Crystal record: CsHgSe (Cmcm)

CsHgSe was built from CsAuSe (Cmcm) by replacing Au by Hg.

Method
We optimised the atoms and lattice with plane-wave r2SCAN in VASP, keeping the symmetry. For comparison we relaxed it with PBEsol (VASP), the machine-learned potential MACE-MPA-0 and TPSS (VASP).

Computing times, on virtual CPUs of a shared server
Method | k-points | One run
r2SCAN (VASP) | 6×6×5 | not given
r2SCAN (GPAW) | 6×6×5 | 1.8 min on 8 CPUs
PBEsol (VASP) | 6×6×5 | not given
TPSS (VASP) | 6×6×5 | not given
MACE-MPA-0 | n/a | under 1 s on 1 CPU
One run is the wall time to compute the 6-atom cell from scratch, at fixed geometry with those k-points, plus any analysis of its bands, orbitals and charges, which differs between methods.

A machine-learned potential finds that this structure, once disturbed, distorts and gains at least 217 meV per atom. The density of states is a broadened average over interpolated bands, and can be 20% or more from the value at the Fermi level itself.

Structure
The crystal is orthorhombic, Cmcm (No. 63), with a = 7.041 Å, b = 9.308 Å, c = 6.989 Å. Its sites are Se 4c (0, 0.244, 1/4); Cs 4c (0, 0.639, 1/4); Hg 4a (0, 0, 0).

Stability
At 0 K, PBEsol finds a vibration that is very soft or unstable.

Properties
Property | Method and value
Formation energy (eV/atom) | r2SCAN gives −0.542, PBEsol gives −0.432, MACE-MPA-0 gives −0.516, TPSS gives −0.459
Volume per atom (Å³) | r2SCAN gives 38.17, PBEsol gives 35.76, MACE-MPA-0 gives 46.26, TPSS gives 39.20
Density of states at E_F (states/eV per atom) | r2SCAN gives 1.13, PBEsol gives 0.95, TPSS gives 1.16
Highest phonon at Γ (cm⁻¹) | MACE-MPA-0 gives 136

It has no band gap in r2SCAN, and the states at the Fermi level are mainly Se p and Hg s.